Relaxed structures: CdZn2S3

In CdZn2S3, one Cd atom in 6 (site 2 of 2) was replaced by Cu, Ga or In. All runs used one cell of 36 atoms, in which the atoms and the lattice relaxed.

Cu substituting for Cd (site 2 of 2) in CdZn2S3 (P3m1), 1 in 6, relaxed in PBEsol (GPAW):
{"group": "P31m", "cell": {"a": 6.667, "c": 19.152}, "sites": [["Cd", "1a", 0, 0, 0.331], ["Cd", "2b", "1/3", "2/3", 0.3355], ["Cd", "2b", "1/3", "2/3", 0.6716], ["Cu", "1a", 0, 0, 0.674], ["S", "1a", 0, 0, 0.4615], ["S", "1a", 0, 0, 0.7935], ["S", "2b", "1/3", "2/3", 0.4663], ["S", "2b", "1/3", "2/3", 0.8017], ["S", "3c", 0, 0.306, 0.6247], ["S", "3c", 0, 0.3329, 0.1196], ["S", "3c", 0, 0.6636, 0.2786], ["S", "3c", 0, 0.6676, 0.9592], ["Zn", "3c", 0, 0.3287, 0.5041], ["Zn", "3c", 0, 0.3336, 0.998], ["Zn", "3c", 0, 0.6658, 0.1579], ["Zn", "3c", 0, 0.6733, 0.8378]]}

Ga substituting for Cd (site 2 of 2) in CdZn2S3 (P3m1), 1 in 6, relaxed in PBEsol (GPAW) (doubtful):
{"group": "P31m", "cell": {"a": 6.704, "c": 19.333}, "sites": [["Cd", "1a", 0, 0, 0.3303], ["Cd", "2b", "1/3", "2/3", 0.3325], ["Cd", "2b", "1/3", "2/3", 0.6742], ["Ga", "1a", 0, 0, 0.6732], ["S", "1a", 0, 0, 0.4605], ["S", "1a", 0, 0, 0.801], ["S", "2b", "1/3", "2/3", 0.463], ["S", "2b", "1/3", "2/3", 0.8033], ["S", "3c", 0, 0.3187, 0.6211], ["S", "3c", 0, 0.3332, 0.1203], ["S", "3c", 0, 0.6653, 0.2777], ["S", "3c", 0, 0.667, 0.9615], ["Zn", "3c", 0, 0.3312, 0.499], ["Zn", "3c", 0, 0.3335, 0.0001], ["Zn", "3c", 0, 0.6664, 0.1581], ["Zn", "3c", 0, 0.6669, 0.8417]]}

In substituting for Cd (site 2 of 2) in CdZn2S3 (P3m1), 1 in 6, relaxed in PBEsol (GPAW):
{"group": "P31m", "cell": {"a": 6.72, "c": 19.447}, "sites": [["Cd", "1a", 0, 0, 0.3307], ["Cd", "2b", "1/3", "2/3", 0.3303], ["Cd", "2b", "1/3", "2/3", 0.6755], ["In", "1a", 0, 0, 0.6742], ["S", "1a", 0, 0, 0.4603], ["S", "1a", 0, 0, 0.8085], ["S", "2b", "1/3", "2/3", 0.4596], ["S", "2b", "1/3", "2/3", 0.8043], ["S", "3c", 0, 0.3333, 0.1209], ["S", "3c", 0, 0.3357, 0.6173], ["S", "3c", 0, 0.6657, 0.9634], ["S", "3c", 0, 0.6671, 0.2771], ["Zn", "3c", 0, 0.3329, 0.0014], ["Zn", "3c", 0, 0.3342, 0.4965], ["Zn", "3c", 0, 0.6639, 0.8442], ["Zn", "3c", 0, 0.6668, 0.1582]]}
